LuAuO2 (P63/mmc)

LuAuO2 was modelled from ScCuO2 (P63/mmc) by replacing Cu by Au, then replacing Sc by Lu.

HSE06: hybrid DFT (our DFT code), gave the structure
r2SCAN: meta-GGA DFT (our DFT code), relaxed for itself
PBE0+SOC: hybrid DFT (our DFT code), relaxed for itself
MACE-MPA-0: machine-learned potential, relaxed for itself

Computing times, on virtual CPUs of a shared AMD EPYC server
Method | k-points | One run
HSE06 (our DFT code) | 11×11×3 | 40 s on 8 CPUs
r2SCAN (our DFT code) | 12×12×3 | 60 s on 1 CPU
r2SCAN+rVV10 (our DFT code) | 12×12×3 | 32 s on 1 CPU
PBE0+SOC (our DFT code) | 6×6×2 | 1.8 min on 6 CPUs
MACE-MPA-0 | n/a | under 1 s on 1 CPU
One run is the wall time to compute the 8-atom cell from scratch, at fixed geometry with those k-points, plus any analysis of its bands, orbitals and charges, which differs between methods. Semilocal runs correct the energies, forces and stresses of PBE0+SOC (our DFT code) for a coarse k-mesh, and a single run's time leaves them out.

PBE0 is a global hybrid on PBE. PBE0 typically makes a semiconductor's gap 0.5 eV too wide.

Property | Method and value
Band gap (eV) | HSE06 gives 3.58, r2SCAN gives 2.75, PBE0+SOC gives 3.94
Formation energy (eV/atom) | HSE06 gives −2.296, r2SCAN gives −2.425, MACE-MPA-0 gives −2.438
Volume per atom (Å³) | HSE06 gives 15.79, r2SCAN gives 15.62, PBE0+SOC gives 15.75, MACE-MPA-0 gives 15.77
Bulk modulus (GPa) | MACE-MPA-0 gives 132
Harmonic-mean electron mass (m_e) | r2SCAN gives 0.609
Harmonic-mean hole mass (m_e) | r2SCAN gives 0.71
Shear modulus (GPa) | MACE-MPA-0 gives 43
Highest TO phonon at Γ (cm⁻¹) | MACE-MPA-0 gives 663

LDA in the program VASP disagrees on the harmonic-mean electron mass, giving 0.433 m_e.

At 0 K, PBEsol in our DFT code finds no imaginary vibration at the zone centre.

data_LuAuO2
_symmetry_space_group_name_H-M 'P63/mmc'
_symmetry_Int_Tables_number 194
_cell_length_a 3.473
_cell_length_b 3.473
_cell_length_c 12.095
_cell_angle_alpha 90
_cell_angle_beta 90
_cell_angle_gamma 120
loop_
_atom_site_label
_atom_site_fract_x
_atom_site_fract_y
_atom_site_fract_z
O1 0.3333 0.6667 0.0828
Lu1 0 0 0
Au1 0.3333 0.6667 0.25

Lu has 6 O at 2.24 Å.